MnSnNBi (P3m1)

This crystal was built from MnSnNSb (P3m1; itself made from GaN by substitution) by replacing Sb by Bi.

Method
Structure relaxed by PBEsol in the program VASP. Also run on that structure: r2SCAN (VASP). Relaxed separately: the machine-learned potential MACE-MPA-0.

Computing times, on virtual CPUs of a shared server
Method | k-points | One run
PBEsol (VASP) | 12×12×5 | 3 min on 4 CPUs
r2SCAN (VASP) | 12×12×5 | 7.4 min on 4 CPUs
MACE-MPA-0 | n/a | under 1 s on 1 CPU
One run is the wall time to compute the 4-atom cell from scratch, at fixed geometry with those k-points, plus any analysis of its bands, orbitals and charges, which differs between methods.

A machine-learned potential finds that this structure, once disturbed, distorts and gains at least 14 meV per atom. The density of states is a broadened average over interpolated bands, and can be 20% or more from the value at the Fermi level itself. The formation energy's elemental references include antiferromagnetic fcc Mn. The Fermi velocity is from interpolated bands, which at times puts it 10 to 20% too low. Bulk MnSnNBi was computed with parallel spins. At its relaxed geometry under PBEsol, one antiparallel start ends about 60 meV per magnetic atom lower, so the moment, gap and stability given are not the ground state's.

Structure
The crystal is trigonal, P3m1 (No. 156), with a = 3.347 Å, c = 8.741 Å. Its sites are N 1a (0, 0, 0.328); Mn 1a (0, 0, 0.113); Sn 1b (1/3, 2/3, 0.446); Bi 1b (1/3, 2/3, 0.863).

Properties
Property | Method and value
Formation energy (eV/atom) | PBEsol gives 0.297, MACE-MPA-0 gives 0.265
Spin moment per atom (μB) | PBEsol gives 0.97, r2SCAN gives 1.10
Volume per atom (Å³) | PBEsol gives 21.21, MACE-MPA-0 gives 21.68
Bulk modulus (GPa) | MACE-MPA-0 gives 39
Density of states at E_F (states/eV per atom) | PBEsol gives 0.54, r2SCAN gives 0.36
Mean Fermi velocity (10⁵ m/s) | PBEsol gives 3.6, r2SCAN gives 5.5

It has no band gap in PBEsol.

Stability
At 0 K, MACE-MPA-0 finds it unstable, with imaginary vibration in a supercell of 64 atoms (down to 57i cm⁻¹). In PBEsol it is unstable against its elements.